Relaxed structures: Li2SiO3

In Li2SiO3, every Li atom was replaced by Na, K or Ag. Each began in the structure of Li2SiO3, and the atoms and the lattice relaxed within its symmetry.

Li2SiO3 (Cmc21), relaxed in PBE (SIESTA):
{"group": "Cmc2_1", "cell": {"a": 9.51, "b": 5.462, "c": 4.712}, "sites": [["Li", "8b", 0.1728, 0.3432, 0.4974], ["O", "4a", 0, 0.1167, 0.6414], ["O", "8b", 0.1456, 0.309, 0.0799], ["Si", "4a", 0, 0.1716, 0.9992]]}

K2SiO3 (Cmc21), unstable to distortion according to a learned potential, relaxed in PBEsol (VASP):
{"group": "Cmc2_1", "cell": {"a": 11.555, "b": 6.536, "c": 5.293}, "sites": [["K", "8b", 0.1576, 0.3202, 0.5177], ["O", "4a", 0, 0.0377, 0.7141], ["O", "8b", 0.1194, 0.2796, 0.0227], ["Si", "4a", 0, 0.1526, 0.0003]]}

Ag2SiO3 (Cmcm), relaxed in r2SCAN (VASP):
{"group": "Cmcm", "cell": {"a": 9.114, "b": 6.83, "c": 5.508}, "sites": [["Ag", "8e", 0.161, 0.5, 0], ["O", "4a", 0, 0, 0], ["O", "8g", 0.1517, 0.2554, 0.75], ["Si", "4c", 0, 0.1297, 0.75]]}

Ag2SiO3 (Cmcm), relaxed in PBE (SIESTA):
{"group": "Cmcm", "cell": {"a": 9.169, "b": 6.847, "c": 5.643}, "sites": [["Ag", "8e", 0.1609, 0.5, 0], ["O", "4a", 0, 0, 0], ["O", "8g", 0.1553, 0.2533, 0.75], ["Si", "4c", 0, 0.1297, 0.75]]}
